Relaxed structures: WSeTe

In strained WSeTe, one W atom in 8 (next to 6 Te) was replaced by Nb or Bi. All runs used one cell of 24 atoms, in which the atoms and the lattice normal to the strained plane relaxed.

Nb substituting for W (next to 6 Te) in WSeTe (P-6m2), under -0.5% of biaxial strain in the (0001) plane, 1 in 8, relaxed in rev-vdW-DF2 (VASP):
{"group": "P-6m2", "cell": {"a": 6.796, "c": 13.72}, "sites": [["Nb", "1b", 0, 0, 0.5], ["Se", "2g", 0, 0, 0.1204], ["Se", "6n", 0.0003, 0.5002, 0.1207], ["Te", "2h", "1/3", "2/3", 0.3718], ["Te", "6n", 0.3346, 0.1673, 0.3579], ["W", "1c", "1/3", "2/3", 0], ["W", "3j", 0.3338, 0.1669, 0], ["W", "3k", 0.5115, 0.023, 0.5]]}

Bi substituting for W (next to 6 Te) in WSeTe (P-6m2), under -0.5% of biaxial strain in the (0001) plane, 1 in 8, relaxed in rev-vdW-DF2 (VASP):
{"group": "Amm2", "cell": {"a": 14.418, "b": 6.796, "c": 11.77}, "sites": [["Bi", "2b", 0.5, 0, 0.8103], ["Se", "4c", 0.1142, 0, 0.3349], ["Se", "4c", 0.1146, 0, 0.8343], ["Se", "8f", 0.1151, 0.2499, 0.5839], ["Te", "4c", 0.3584, 0, 0.0078], ["Te", "4c", 0.3904, 0, 0.5057], ["Te", "8f", 0.3371, 0.2244, 0.2468], ["W", "2a", 0, 0, 0.0011], ["W", "2a", 0, 0, 0.5015], ["W", "2b", 0.5, 0, 0.3051], ["W", "4d", 0, 0.25, 0.2504], ["W", "4e", 0.5, 0.2125, 0.1168]]}
